Crystal record: RbSmMnS3 (Cmcm)

The starting structure is that of CsTbCdTe3 (Cmcm), with Tb replaced by Sm, Cd replaced by Mn, Te replaced by S, and Cs replaced by Rb.

VASP relaxed the atoms and the lattice in PBE, with PBE PAW potentials (S, Mn_pv, Rb_sv, Sm_3), a 520 eV cutoff, Gaussian smearing of 0.05 eV and 3×3×2 k-points along the computed cell's own vectors. The spins are collinear and spin–orbit coupling is left out, so no moment has an orbital part. An atom's moment is the part within a sphere round it, so the atoms' moments needn't add up to the cell's. In a test, such moments on V to Ni lay typically 0.2 to 0.4 μB from measured ordered moments. In a test, a search of spin orders like the one below ended with antiparallel spins for three in four known antiferromagnets, and with parallel ones for seven in eight ferromagnets.

Computing times, on virtual CPUs of a shared Intel Xeon server
Method | k-points | Work | Runs | Total CPU time
PBE (VASP) | 3×3×2 | 1 cell of 24 atoms, relaxed | 9 | 6 h
A total includes any relaxation, mostly from another method's geometry, and further runs for band edges, spin states, other properties or references, whose cells and meshes can differ.

The 4f electrons of Sm are frozen in the core, as in Sm³⁺, so no computed moment includes theirs. By Hund's rules the free ion has 0.71 μB, from spin and orbit together, and a crystal's field can lower that. The PBE formation energy is against the pure elements, each relaxed by the same method. It includes the fitted corrections of Wang et al. (2021) that the Materials Project uses: −0.503 eV for each S. In a test on known compounds, such values lay typically 0.05 eV per atom from measured enthalpies, and over 0.18 in one case of ten. It doesn't show whether the crystal is stable against other compounds.

Net spin moment of the 24-atom cell, without the 4f electrons of Sm: PBE gives 0.00 μB
Formation energy: PBE gives −1.692 eV/atom
Volume: PBE gives 27.76 Å³ per atom

In PBE the state given has antiparallel spins that cancel, and a gap at the computed k-points. Its spins started with sizes of 5 μB on Mn. The cell was doubled to hold this order. The crystal was first relaxed from a start with parallel spins, and two other patterns of signs were then tried at that geometry. The lower lay 97 meV per atom of Mn below the first state, so it was relaxed in its turn and is the one given. The first had parallel spins, with a net moment of 20.00 μB for this cell. An order that wasn't tried may lie lower. The relaxation kept the symmetry of the atoms and their starting spins. Any distortions of under 0.02 Å were then averaged out.

The crystal is orthorhombic (Cmcm). Its 24-atom cell in extended XYZ format, in Å:
24
Lattice="2.0533 -7.4395 0 8.2132 0 0 0 0 10.903" pbc="T T T"
S 6.16 -1.758 0.764
S 8.213 -5.682 10.139
S 8.213 -0.829 8.177
S 6.16 -6.61 2.726
S 6.16 -1.758 4.687
S 8.213 -5.682 6.216
S 2.053 -1.758 0.764
S 4.107 -5.682 10.139
S 4.107 -0.829 8.177
S 2.053 -6.61 2.726
S 2.053 -1.758 4.687
S 4.107 -5.682 6.216
Mn 6.16 -0.471 2.726
Mn 8.213 -6.969 8.177
Mn 2.053 -0.471 2.726
Mn 4.107 -6.969 8.177
Rb 8.213 -3.811 2.726
Rb 6.16 -3.628 8.177
Rb 4.107 -3.811 2.726
Rb 2.053 -3.628 8.177
Sm 0 0 5.452
Sm 0 0 0
Sm 4.107 0 5.452
Sm 4.107 0 0

Spin moments in μB, without the 4f electrons of Sm, in the same order of atoms:
PBE: 0.05 −0.05 0.00 0.00 0.05 −0.05 −0.05 0.05 0.00 0.00 −0.05 0.05 3.97 −3.97 −3.97 3.97 0.00 0.00 0.00 0.00 0.00 0.00 0.00 0.00